Relaxed structures: TaMoS4

A uniaxial stress strained TaMoS4 along [010]. Positive strain is tensile. Indices refer to the conventional cell of the ordered crystal (C2/m). On the hexagonal axes of the simpler crystal in which Mo and Ta aren't told apart, [010] is of the type <11-20>. The atoms and the rest of the lattice relaxed, so that the only stress is the imposed one.

TaMoS4 (C2/m), -1.5% uniaxial strain along [010], relaxed in PBE+D3(BJ) (VASP):
{"group": "C2/m", "cell": {"a": 24.519, "b": 3.184, "c": 5.626, "beta": 103.19}, "sites": [["Mo", "4i", 0.1251, 0, 0.4585], ["S", "4i", 0.0591, 0, 0.7201], ["S", "4i", 0.06, 0.5, 0.2295], ["S", "4i", 0.1902, 0.5, 0.3594], ["S", "4i", 0.191, 0, 0.8514], ["Ta", "4i", 0.1251, 0.5, 0.9563]]}

TaMoS4 (C2/m), +1.5% uniaxial strain along [010], relaxed in PBE+D3(BJ) (VASP):
{"group": "C2/m", "cell": {"a": 24.444, "b": 3.281, "c": 5.584, "beta": 103.07}, "sites": [["Mo", "4i", 0.1251, 0, 0.4597], ["S", "4i", 0.0595, 0, 0.7246], ["S", "4i", 0.0605, 0.5, 0.2341], ["S", "4i", 0.1899, 0.5, 0.3628], ["S", "4i", 0.1906, 0, 0.8543], ["Ta", "4i", 0.1252, 0.5, 0.9569]]}

TaMoS4 (C2/m), +3% uniaxial strain along [010], relaxed in PBE+D3(BJ) (VASP):
{"group": "C2/m", "cell": {"a": 24.407, "b": 3.329, "c": 5.561, "beta": 103.0}, "sites": [["Mo", "4i", 0.1251, 0, 0.4607], ["S", "4i", 0.0598, 0, 0.7272], ["S", "4i", 0.0607, 0.5, 0.2368], ["S", "4i", 0.1897, 0.5, 0.3649], ["S", "4i", 0.1904, 0, 0.8562], ["Ta", "4i", 0.1252, 0.5, 0.9578]]}

TaMoS4 (C2/m), +3% uniaxial strain along [010], other dimensions held, relaxed in PBE+D3(BJ) (VASP):
{"group": "C2/m", "cell": {"a": 24.482, "b": 3.329, "c": 5.605, "beta": 103.13}, "sites": [["Mo", "4i", 0.1251, 0, 0.4606], ["S", "4i", 0.06, 0, 0.7263], ["S", "4i", 0.061, 0.5, 0.2358], ["S", "4i", 0.1894, 0.5, 0.3638], ["S", "4i", 0.1901, 0, 0.8552], ["Ta", "4i", 0.1252, 0.5, 0.9572]]}
